Relaxed structures: CuGaTe2

In CuGaTe2, every Cu atom was replaced by K or Au. Each began in the structure of CuGaTe2, and the atoms and the lattice relaxed within its symmetry.

CuGaTe2 (I-42d), relaxed in r2SCAN (VASP):
{"group": "I-42d", "cell": {"a": 6.032, "c": 12.018}, "sites": [["Cu", "4a", 0, 0, 0], ["Ga", "4b", 0, 0, 0.5], ["Te", "8d", 0.2387, 0.75, 0.125]]}

CuGaTe2 (I-42d), relaxed in MS0 (VASP):
{"group": "I-42d", "cell": {"a": 5.991, "c": 11.965}, "sites": [["Cu", "4a", 0, 0, 0], ["Ga", "4b", 0, 0, 0.5], ["Te", "8d", 0.2339, 0.75, 0.125]]}

KGaTe2 (I-42d), relaxed in LDA (GPAW):
{"group": "I-42d", "cell": {"a": 7.745, "c": 8.862}, "sites": [["Ga", "4b", 0, 0, 0.5], ["K", "4a", 0, 0, 0], ["Te", "8d", 0.1699, 0.75, 0.625]]}

KGaTe2 (I-42d), relaxed in MS0 (VASP):
{"group": "I-42d", "cell": {"a": 7.869, "c": 9.601}, "sites": [["Ga", "4b", 0, 0, 0.5], ["K", "4a", 0, 0, 0], ["Te", "8d", 0.1608, 0.75, 0.625]]}

AuGaTe2 (I-42d), relaxed in LDA (GPAW):
{"group": "I-42d", "cell": {"a": 6.14, "c": 12.144}, "sites": [["Au", "4a", 0, 0, 0], ["Ga", "4b", 0, 0, 0.5], ["Te", "8d", 0.2434, 0.75, 0.625]]}

AuGaTe2 (I-42d), relaxed in MS0 (VASP):
{"group": "I-42d", "cell": {"a": 6.179, "c": 12.275}, "sites": [["Au", "4a", 0, 0, 0], ["Ga", "4b", 0, 0, 0.5], ["Te", "8d", 0.2481, 0.75, 0.625]]}
